Trigonal Co2AuCuSn4 from first principles

The starting structure is that of SnCu (P6_3/mmc), with 1/2 of the Cu replaced by Co and 1/4 of the Cu replaced by Au in one ordered arrangement.

Our DFT code relaxed the cell in r2SCAN, with our DFT code's soft PAW datasets, plane waves to 500 eV, Gaussian smearing of 0.1 eV. That geometry also served for the hybrid HSE06 (our DFT code). A copy was also relaxed with PBEsol (our DFT code) and the machine-learned potential SevenNet-0.

Computing times, on virtual CPUs of a shared AMD EPYC server
Method | k-points | One run
r2SCAN (our DFT code) | 11×11×4 | 76 s on 1 CPU
r2SCAN (VASP) | 11×11×4 | not given
PBEsol (our DFT code) | 11×11×4 | 55 s on 1 CPU
TM (VASP) | 11×11×4 | not given
r2SCAN (our DFT code, second run) | 11×11×4 | 46 s on 1 CPU
HISS (our DFT code) | 10×10×4 | 62 s on 8 CPUs
HSE06 (our DFT code) | 10×10×4 | 55 s on 8 CPUs
SevenNet-0 | n/a | under 1 s on 1 CPU
One run is the wall time to compute the 8-atom cell from scratch, at fixed geometry with those k-points, plus any analysis of its bands, orbitals and charges, which differs between methods.

The properties listed below are for a state with no moment on Co. HSE06 tends to make a metal's bands too wide and its moments too large, so a GGA is often nearer to measurement. The density of states is a broadened average over interpolated bands, and can be 20% or more from the value at the Fermi level itself.

The crystal is trigonal (P-3m1). Its primitive cell in extended XYZ format, in Å:
8
Lattice="4.0438 0 0 -2.0219 3.5021 0 0 0 10.4019" pbc="T T T"
Co 0 0 2.685
Co 0 0 7.717
Cu 0 0 5.201
Sn 0 2.335 1.594
Sn 2.022 1.167 3.841
Sn 0 2.335 6.561
Sn 2.022 1.167 8.807
Au 0 0 0

Property | r2SCAN | HSE06 | PBEsol | SevenNet-0
Formation energy (eV/atom) | 0.018 | n/a | −0.126 | −0.096
Volume per atom (Å³) | 18.41 | n/a | 18.10 | 19.11
Bulk modulus (GPa) | n/a | n/a | 118 | 98
Density of states at E_F (states/eV per atom) | 0.57 | 0.43 | 0.60 | n/a
Shear modulus (GPa) | n/a | n/a | 48 | 26
Debye temperature from elasticity (K) | n/a | n/a | 281 | 211
Highest phonon at Γ (cm⁻¹) | n/a | n/a | 245 | 208

It has no band gap in r2SCAN. It has none in HISS or HSE06 either.

At 0 K, PBEsol finds no imaginary vibration at the zone centre.